Crystal record: SbBiAs2I2 (P-6m2)

SbBiAs2I2 was built from SbVAs2Br2 (P-6m2; itself made from WSe2 by substitution) by replacing Br by I, then replacing V by Bi.

PBE+D3(BJ): plane-wave DFT (GPAW), gave the structure

Computing times, on virtual CPUs of a shared server
Method | k-points | One run
PBE+D3(BJ) (GPAW) | 11×11×3 | 2.2 min on 2 CPUs
r2SCAN+rVV10 (VASP) | 11×11×3 | not given
One run is the wall time to compute the 6-atom cell from scratch, at fixed geometry with those k-points, plus any analysis of its bands, orbitals and charges, which differs between methods.

The cell's proportions changed by 29% as it relaxed. A machine-learned potential finds that this structure, once disturbed, distorts and gains at least 286 meV per atom. The density of states is a broadened average over interpolated bands, and can be 20% or more from the value at the Fermi level itself. The formation energy's elemental references include the I2 molecule.

The crystal is hexagonal (P-6m2). Its primitive cell in extended XYZ format, in Å:
6
Lattice="4.4329 0 0 -2.2165 3.839 0 0 0 11.8386" pbc="T T T"
Bi 2.216 1.28 5.919
As 0 2.559 7.224
As 0 2.559 4.615
I 2.216 1.28 2.002
I 2.216 1.28 9.836
Sb 0 2.559 0

In PBE+D3(BJ) it is unstable against its elements.

Property | PBE+D3(BJ)
Formation energy (eV/atom) | 0.168
Volume per atom (Å³) | 33.58
Density of states at E_F (states/eV per atom) | 1.00

It has no band gap in PBE+D3(BJ), and the states at the Fermi level are mainly Sb p, As p and I p.